Hf2Au3In3 (Amm2)

This crystal was derived from Hf2Au3Ga3 (Amm2; itself made from RhZn3 by substitution) by replacing Ga by In.

Method
Structure relaxed by PBEsol in the program GPAW. Also run on that structure: LAK (VASP). Relaxed separately: RPBE (VASP).

Computing times, on virtual CPUs of a shared server
Method | k-points | One run
PBEsol (GPAW) | 8×7×7 | 1.9 min on 8 CPUs
RPBE (VASP) | 8×7×7 | not given
LAK (VASP) | 8×7×7 | not given
One run is the wall time to compute the 8-atom cell from scratch, at fixed geometry with those k-points, plus any analysis of its bands, orbitals and charges, which differs between methods.

The density of states is a broadened average over interpolated bands, and can be 20% or more from the value at the Fermi level itself.

Structure
The crystal is orthorhombic (Amm2). Its primitive cell in extended XYZ format, in Å:
8
Lattice="0 0 -4.8259 5.1806 3.1123 0 5.1806 -3.1123 0" pbc="T T T"
In 4.386 -1.547 -2.413
In 4.386 1.547 -2.413
In 8.663 0 0
Hf 3.246 0 0
Hf 6.917 0 -2.413
Au 1.781 0 -2.413
Au 6.033 1.452 0
Au 6.033 -1.452 0

Properties
Property | Method and value
Formation energy (eV/atom) | PBEsol gives −0.284, RPBE gives −0.192
Volume per atom (Å³) | PBEsol gives 19.45, RPBE gives 21.03
Density of states at E_F (states/eV per atom) | PBEsol gives 0.50, LAK gives 0.43, RPBE gives 0.53

It has no band gap in PBEsol. The machine-learned potential SevenNet-0 has no result, as it relaxes the crystal to another structure.